Crystal record: Mn3Fe3O8 (R-3m)

Mn3Fe3O8 was built from Mn3Co3O8 (R-3m; itself made from Co3O4 by substitution) by replacing Co by Fe.

Method
The geometry is from PBE (420 eV cutoff) under symmetry constraints. Single-point runs followed with the hybrid HSE06. Values from the machine-learned potential MACE-MPA-0 follow a separate relaxation.

Computing times, on virtual CPUs of a shared Intel Xeon (Granite Rapids) server
Method | k-points | One run
PBE | 7×7×7 | 2.3 min on 2 CPUs
r2SCAN | 7×7×7 | 2.2 min on 6 CPUs
HSE06 | 4×4×4 | 1.9 min on 8 CPUs
MACE-MPA-0 | n/a | under 1 s on 1 CPU
One run is the wall time to compute the 14-atom cell from scratch, at fixed geometry with those k-points, plus any analysis of its bands, orbitals and charges, which differs between methods.

A machine-learned potential finds that this structure, once disturbed, distorts and gains at least 11 meV per atom. The density of states is a broadened average over interpolated bands, and can be 20% or more from the value at the Fermi level itself. The formation energy's elemental references include antiferromagnetic fcc Mn. Bulk Mn3Fe3O8 was computed with parallel spins. At its relaxed geometry under PBE, the lower of two antiparallel starts ends about 265 meV per magnetic atom lower, so the moment, gap and stability given are not the ground state's.

Properties
Property | Method and value
Formation energy (eV/atom) | PBE gives −1.294
Spin moment per atom (μB) | PBE gives 1.80, HSE06 gives 2.00
Volume per atom (Å³) | PBE gives 11.05, MACE-MPA-0 gives 11.87
Density of states within 0.4 eV of E_F (states/eV per atom) | PBE gives 0.85

It has no band gap in PBE, and the states at the Fermi level are mainly Fe d and O p. r2SCAN in a DFT program disagrees on the density of states within 0.4 eV of E_F, giving 0.34 states/eV per atom.

Stability
At 0 K, MACE-MPA-0 finds it unstable, with imaginary vibration at the zone centre (down to 211i cm⁻¹).

Structure
data_Mn3Fe3O8
_symmetry_space_group_name_H-M 'R-3m'
_symmetry_Int_Tables_number 166
_cell_length_a 6.011
_cell_length_b 6.011
_cell_length_c 14.834
_cell_angle_alpha 90
_cell_angle_beta 90
_cell_angle_gamma 120
loop_
_atom_site_label
_atom_site_fract_x
_atom_site_fract_y
_atom_site_fract_z
O1 0.1837 0.3673 0.0863
O2 0 0 0.2618
Mn1 0 0 0.5
Mn2 0 0 0.1279
Fe1 0 0.5 0